Relaxed structures: CaMnOS

Films of CaMnOS with (100) faces were cut to different thicknesses. Each has the bulk's composition, and bare surfaces. Indices refer to the conventional cell of the ordered crystal (Cmc21). The in-plane lattice was held at the bulk's, and all atoms relaxed.

The (100) surface of CaMnOS (Cmc21), 3.7 Å film, spin-polarized, not the ground state, relaxed in HSE06 (doubtful: the cells may differ in a second way, such as a distortion that only some of them made, so their differences needn't come from the stated change):
16
Lattice="5.791 0 0 0 13.5874 0 0 0 14.8736" pbc="T T F"
O 0.393 0.941 5.446
O 3.288 12.646 5.446
Mn 2.314 0.72 5.543
Mn 5.21 12.868 5.543
Ca 5.781 2.11 7.216
Ca 2.886 11.477 7.216
S 0.058 4.835 7.362
S 2.954 8.752 7.362
S 2.954 1.958 7.511
S 0.058 11.629 7.511
Ca 2.886 4.683 7.657
Ca 5.781 8.904 7.657
Mn 5.21 6.074 9.331
Mn 2.314 7.514 9.331
O 3.288 5.853 9.427
O 0.393 7.735 9.427

The (100) surface of CaMnOS (Cmc21), 3.7 Å film, spin-polarized, not the ground state, relaxed in PBEsol (doubtful: the cells may differ in a second way, such as a distortion that only some of them made, so their differences needn't come from the stated change):
16
Lattice="5.7071 0 0 0 13.3012 0 0 0 14.8736" pbc="T T F"
O 0.383 0.948 5.456
O 3.237 12.353 5.456
Mn 2.268 0.684 5.577
Mn 5.121 12.617 5.577
Ca 0.009 2.047 7.271
Ca 2.862 11.255 7.271
S 0.056 4.775 7.358
S 2.909 8.526 7.358
S 2.909 1.876 7.516
S 0.056 11.425 7.516
Ca 2.862 4.604 7.603
Ca 0.009 8.697 7.603
Mn 5.121 5.966 9.296
Mn 2.268 7.335 9.296
O 3.237 5.703 9.417
O 0.383 7.598 9.417

The (100) surface of CaMnOS (Cmc21), 3.7 Å film, spin-polarized, not the ground state, relaxed in r2SCAN (doubtful: the cells may differ in a second way, such as a distortion that only some of them made, so their differences needn't come from the stated change):
16
Lattice="5.7678 0 0 0 13.4954 0 0 0 14.8736" pbc="T T F"
O 0.39 0.943 5.468
O 3.274 12.553 5.468
Mn 2.3 0.708 5.561
Mn 5.184 12.787 5.561
Ca 0 2.079 7.271
S 0.055 4.824 7.341
S 2.939 8.672 7.341
Ca 2.884 11.416 7.271
S 2.939 1.924 7.533
S 0.055 11.571 7.533
Ca 2.884 4.669 7.603
Ca 0 8.827 7.603
Mn 5.184 6.039 9.313
Mn 2.3 7.456 9.313
O 3.274 5.805 9.406
O 0.39 7.69 9.406

The (100) surface of CaMnOS (Cmc21), 5.6 Å film, spin-polarized, not the ground state, relaxed in HSE06:
24
Lattice="5.791 0 0 0 13.5874 0 0 0 16.7471" pbc="T T F"
S 0.047 4.7 6.327
S 2.942 8.888 6.327
Ca 2.905 4.773 6.578
Ca 0.009 8.815 6.578
Mn 2.236 0.666 6.76
O 0.356 0.928 6.76
O 3.252 12.659 6.76
Mn 5.132 12.921 6.76
Ca 0.018 2.508 8.374
S 2.956 2.497 8.374
O 3.287 5.869 8.374
Mn 5.395 5.874 8.374
O 0.391 7.719 8.374
Mn 2.5 7.714 8.374
S 0.06 11.091 8.374
Ca 2.914 11.08 8.374
Mn 2.236 0.666 9.987
O 0.356 0.928 9.987
O 3.252 12.659 9.987
Mn 5.132 12.921 9.987
Ca 2.905 4.773 10.169
Ca 0.009 8.815 10.169
S 0.047 4.7 10.42
S 2.942 8.888 10.42

The (100) surface of CaMnOS (Cmc21), 5.6 Å film, spin-polarized, not the ground state, relaxed in PBEsol:
24
Lattice="5.7071 0 0 0 13.3012 0 0 0 16.7471" pbc="T T F"
S 0.046 4.654 6.347
S 2.899 8.647 6.347
Ca 2.865 4.723 6.573
Ca 0.012 8.578 6.573
Mn 2.192 0.642 6.802
O 0.341 0.934 6.767
O 3.194 12.367 6.767
Mn 5.045 12.66 6.802
S 2.908 2.443 8.374
Ca 0.021 2.508 8.374
Mn 5.328 5.729 8.374
O 3.269 5.769 8.374
O 0.416 7.532 8.374
Mn 2.474 7.573 8.374
Ca 2.875 10.794 8.374
S 0.055 10.859 8.374
Mn 2.192 0.642 9.945
Mn 5.045 12.66 9.945
O 0.341 0.934 9.98
O 3.194 12.367 9.98
Ca 2.865 4.723 10.174
Ca 0.012 8.578 10.174
S 0.046 4.654 10.401
S 2.899 8.647 10.401

The (100) surface of CaMnOS (Cmc21), 5.6 Å film, spin-polarized, not the ground state, relaxed in r2SCAN:
24
Lattice="5.7678 0 0 0 13.4954 0 0 0 16.7471" pbc="T T F"
S 0.05 4.699 6.329
S 2.934 8.796 6.329
Ca 2.899 4.762 6.564
Ca 0.015 8.734 6.564
Mn 2.216 0.651 6.77
O 0.348 0.935 6.768
O 3.232 12.561 6.768
Mn 5.1 12.845 6.77
Ca 0.02 2.524 8.374
S 2.942 2.476 8.374
O 3.287 5.836 8.374
Mn 5.378 5.832 8.374
O 0.404 7.66 8.374
Mn 2.494 7.664 8.374
S 0.059 11.019 8.374
Ca 2.904 10.972 8.374
Mn 2.216 0.651 9.977
O 0.348 0.935 9.98
O 3.232 12.561 9.98
Mn 5.1 12.845 9.977
Ca 2.899 4.762 10.183
Ca 0.015 8.734 10.183
S 0.05 4.699 10.418
S 2.934 8.796 10.418

The (100) surface of CaMnOS (Cmc21), 7.5 Å film, spin-polarized, not the ground state, relaxed in HSE06 (doubtful: the cells may differ in a second way, such as a distortion that only some of them made, so their differences needn't come from the stated change):
32
Lattice="5.791 0 0 0 13.5874 0 0 0 18.6207" pbc="T T F"
Mn 2.284 0.719 5.676
O 0.367 0.925 5.652
O 3.262 12.663 5.652
Mn 5.179 12.869 5.676
S 2.952 2.511 7.237
S 0.011 5.321 7.237
S 2.907 8.267 7.237
S 0.056 11.076 7.237
Ca 5.79 2.395 7.271
Ca 2.894 11.192 7.271
Ca 2.902 5.365 7.462
Ca 0.007 8.222 7.462
Mn 2.432 0.898 9.034
O 0.355 0.972 9.013
O 3.251 12.616 9.013
Mn 5.328 12.689 9.034
O 3.251 5.822 9.608
Mn 5.328 5.895 9.586
Mn 2.432 7.692 9.586
O 0.355 7.765 9.608
Ca 0.007 1.428 11.159
Ca 2.902 12.159 11.159
Ca 2.894 4.398 11.35
Ca 5.79 9.189 11.35
S 2.907 1.473 11.384
S 0.056 4.282 11.384
S 2.952 9.305 11.384
S 0.011 12.115 11.384
Mn 5.179 6.075 12.945
Mn 2.284 7.513 12.945
O 3.262 5.869 12.968
O 0.367 7.718 12.968

The (100) surface of CaMnOS (Cmc21), 7.5 Å film, spin-polarized, not the ground state, relaxed in PBEsol (doubtful: the cells may differ in a second way, such as a distortion that only some of them made, so their differences needn't come from the stated change):
32
Lattice="5.7071 0 0 0 13.3012 0 0 0 18.6207" pbc="T T F"
Mn 2.234 0.671 5.942
O 0.356 0.938 5.853
O 3.209 12.364 5.853
Mn 5.088 12.63 5.942
S 0.002 5.21 7.126
S 2.856 8.091 7.126
Ca 2.855 5.256 7.343
Ca 0.001 8.046 7.343
Ca 0.002 2.381 7.482
S 2.907 2.453 7.452
S 0.054 10.848 7.452
Ca 2.856 10.92 7.482
O 0.369 0.927 9.16
Mn 2.413 0.898 9.203
O 3.223 12.374 9.16
Mn 5.266 12.403 9.203
Mn 5.266 5.752 9.418
Mn 2.413 7.549 9.418
O 3.223 5.723 9.46
O 0.369 7.578 9.46
Ca 2.856 4.27 11.139
Ca 0.002 9.031 11.139
S 0.054 4.198 11.169
S 2.907 9.103 11.169
Ca 0.001 1.395 11.278
Ca 2.855 11.906 11.278
S 2.856 1.44 11.494
S 0.002 11.861 11.494
Mn 5.088 5.98 12.679
Mn 2.234 7.321 12.679
O 3.209 5.713 12.768
O 0.356 7.588 12.768

The (100) surface of CaMnOS (Cmc21), 7.5 Å film, spin-polarized, not the ground state, relaxed in r2SCAN (doubtful: the cells may differ in a second way, such as a distortion that only some of them made, so their differences needn't come from the stated change):
32
Lattice="5.7678 0 0 0 13.4954 0 0 0 18.6207" pbc="T T F"
O 0.363 0.932 5.819
O 3.247 12.563 5.819
Mn 2.267 0.696 5.859
Mn 5.15 12.799 5.859
S 0.009 5.284 7.115
S 2.893 8.212 7.115
Ca 2.889 5.329 7.332
Ca 0.005 8.167 7.332
Ca 0.002 2.407 7.437
S 2.941 2.492 7.408
S 0.057 11.004 7.408
Ca 2.885 11.088 7.437
O 0.361 0.955 9.149
O 3.244 12.541 9.149
Mn 2.427 0.894 9.177
Mn 5.31 12.602 9.177
Mn 5.31 5.854 9.444
Mn 2.427 7.641 9.444
O 3.244 5.793 9.472
O 0.361 7.702 9.472
S 0.057 4.256 11.213
Ca 2.885 4.341 11.184
Ca 0.002 9.155 11.184
S 2.941 9.24 11.213
Ca 0.005 1.419 11.288
Ca 2.889 12.076 11.288
S 2.893 1.464 11.506
S 0.009 12.031 11.506
O 3.247 5.815 12.801
Mn 5.15 6.051 12.762
Mn 2.267 7.444 12.762
O 0.363 7.68 12.801

The (100) surface of CaMnOS (Cmc21), 9.4 Å film, spin-polarized, not the ground state, relaxed in HSE06:
40
Lattice="5.791 0 0 0 13.5874 0 0 0 20.4943" pbc="T T F"
S 0.021 4.628 6.349
S 2.916 8.959 6.349
Ca 2.874 4.685 6.639
Ca 5.77 8.902 6.639
Mn 2.241 0.687 6.678
O 0.352 0.91 6.686
O 3.248 12.678 6.686
Mn 5.137 12.9 6.678
Ca 0.008 2.368 8.319
S 2.953 2.394 8.307
Mn 5.341 5.917 8.305
Mn 2.445 7.67 8.305
S 0.057 11.193 8.307
Ca 2.903 11.219 8.319
O 3.268 5.857 8.401
O 0.372 7.731 8.401
Mn 2.362 0.814 10.247
O 0.347 0.97 10.247
S 0.087 4.5 10.247
Ca 2.927 4.615 10.247
Ca 0.032 8.972 10.247
S 2.982 9.088 10.247
O 3.242 12.617 10.247
Mn 5.258 12.773 10.247
O 3.268 5.857 12.093
O 0.372 7.731 12.093
Ca 0.008 2.368 12.175
S 2.953 2.394 12.188
Mn 5.341 5.917 12.189
Mn 2.445 7.67 12.189
S 0.057 11.193 12.188
Ca 2.903 11.219 12.175
Mn 2.241 0.687 13.816
O 0.352 0.91 13.808
O 3.248 12.678 13.808
Mn 5.137 12.9 13.816
Ca 2.874 4.685 13.856
Ca 5.77 8.902 13.856
S 0.021 4.628 14.145
S 2.916 8.959 14.145

The (100) surface of CaMnOS (Cmc21), 9.4 Å film, spin-polarized, not the ground state, relaxed in PBEsol:
40
Lattice="5.7071 0 0 0 13.3012 0 0 0 20.4943" pbc="T T F"
S 0.011 4.535 6.391
S 2.865 8.766 6.391
Mn 2.198 0.668 6.726
O 0.337 0.909 6.69
Ca 2.831 4.602 6.658
Ca 5.684 8.699 6.658
O 3.191 12.392 6.69
Mn 5.052 12.633 6.726
S 2.901 2.331 8.341
Mn 5.28 5.764 8.312
Mn 2.426 7.537 8.312
S 0.047 10.971 8.341
Ca 0.004 2.328 8.355
O 3.242 5.756 8.412
O 0.388 7.545 8.412
Ca 2.857 10.973 8.355
Mn 2.342 0.823 10.247
O 0.347 0.941 10.247
S 0.081 4.429 10.247
Ca 2.882 4.542 10.247
Ca 0.029 8.759 10.247
S 2.935 8.872 10.247
O 3.2 12.361 10.247
Mn 5.196 12.479 10.247
Ca 0.004 2.328 12.139
O 3.242 5.756 12.082
O 0.388 7.545 12.082
Ca 2.857 10.973 12.139
S 2.901 2.331 12.153
Mn 5.28 5.764 12.182
Mn 2.426 7.537 12.182
S 0.047 10.971 12.153
Mn 2.198 0.668 13.768
O 0.337 0.909 13.804
Ca 2.831 4.602 13.836
Ca 5.684 8.699 13.836
O 3.191 12.392 13.804
Mn 5.052 12.633 13.768
S 0.011 4.535 14.103
S 2.865 8.766 14.103

The (100) surface of CaMnOS (Cmc21), 9.4 Å film, spin-polarized, not the ground state, relaxed in r2SCAN:
40
Lattice="5.7678 0 0 0 13.4954 0 0 0 20.4943" pbc="T T F"
S 0.02 4.612 6.358
S 2.904 8.883 6.358
Ca 2.867 4.663 6.627
Ca 5.751 8.832 6.627
Mn 2.222 0.676 6.676
O 0.344 0.912 6.682
O 3.228 12.584 6.682
Mn 5.106 12.819 6.676
Ca 0.007 2.362 8.329
S 2.938 2.365 8.311
Mn 5.324 5.874 8.309
Mn 2.44 7.621 8.309
S 0.054 11.131 8.311
Ca 2.891 11.133 8.329
O 3.262 5.82 8.404
O 0.378 7.675 8.404
Mn 2.358 0.811 10.247
O 0.346 0.967 10.247
S 0.086 4.483 10.247
Ca 2.916 4.582 10.247
Ca 0.032 8.913 10.247
S 2.97 9.012 10.247
O 3.23 12.529 10.247
Mn 5.242 12.684 10.247
O 3.262 5.82 12.09
O 0.378 7.675 12.09
Ca 0.007 2.362 12.165
S 2.938 2.365 12.183
Mn 5.324 5.874 12.186
Mn 2.44 7.621 12.186
S 0.054 11.131 12.183
Ca 2.891 11.133 12.165
Mn 2.222 0.676 13.818
O 0.344 0.912 13.813
O 3.228 12.584 13.813
Mn 5.106 12.819 13.818
Ca 2.867 4.663 13.867
Ca 5.751 8.832 13.867
S 0.02 4.612 14.137
S 2.904 8.883 14.137
